Relaxed structures: LuNbO4

The amount of Dy in LuNbO4 was varied, by putting it in place of one Lu atom in cells of 48 and 24 atoms. In each cell the atoms and the lattice relaxed.

Dy substituting for Lu in LuNbO4 (C2/c), 25% Dy, spin-polarized, relaxed in PBEsol:
24
Lattice="0.1183 -5.4074 3.7659 0.1183 5.4074 3.7659 -6.9563 0 -0.0329" pbc="T T T"
O -2.444 -0.347 0.788
Nb -4.318 1.155 0.921
O -6.192 -0.347 1.054
O -4.567 -2.285 2.496
O -1.089 3.12 2.471
O -4.139 0.321 2.643
Lu -2.514 -1.396 2.814
Nb -6.007 -1.152 2.79
Lu -6.004 4.012 2.794
O -0.909 0.349 2.957
O -3.951 3.122 3.112
O -0.472 -2.287 3.17
O -2.766 -3.125 4.348
O -6.271 2.31 4.337
O -5.847 -0.343 4.534
Lu -0.722 -4.012 4.703
Nb -0.722 1.143 4.703
Dy -4.2 1.405 4.687
O -2.553 -0.343 4.84
O -5.633 -3.125 5.026
O -2.129 2.31 5.036
O -0.535 0.349 6.449
Nb -2.393 -1.152 6.583
O -4.261 0.321 6.731

Dy substituting for Lu in LuNbO4 (C2/c), 25% Dy, spin-polarized, relaxed in r2SCAN:
24
Lattice="0.1129 -5.4388 3.7602 0.1129 5.4388 3.7602 -7.0355 0 -0.0204" pbc="T T T"
O -2.445 -0.361 0.77
Nb -4.369 1.195 0.927
O -6.293 -0.361 1.084
O -4.617 -2.296 2.507
O -1.099 3.144 2.475
O -4.17 0.33 2.622
Lu -2.546 -1.395 2.813
Nb -6.08 -1.189 2.796
Lu -6.079 4.044 2.801
O -0.951 0.364 2.976
O -4.008 3.143 3.108
O -0.491 -2.295 3.16
O -6.345 2.322 4.345
O -2.797 -3.147 4.353
O -5.896 -0.356 4.518
Lu -0.738 -4.044 4.698
Nb -0.738 1.184 4.698
Dy -4.256 1.397 4.687
O -2.616 -0.356 4.857
O -5.715 -3.147 5.022
O -2.167 2.322 5.03
O -0.525 0.364 6.42
Nb -2.432 -1.189 6.579
O -4.342 0.33 6.753
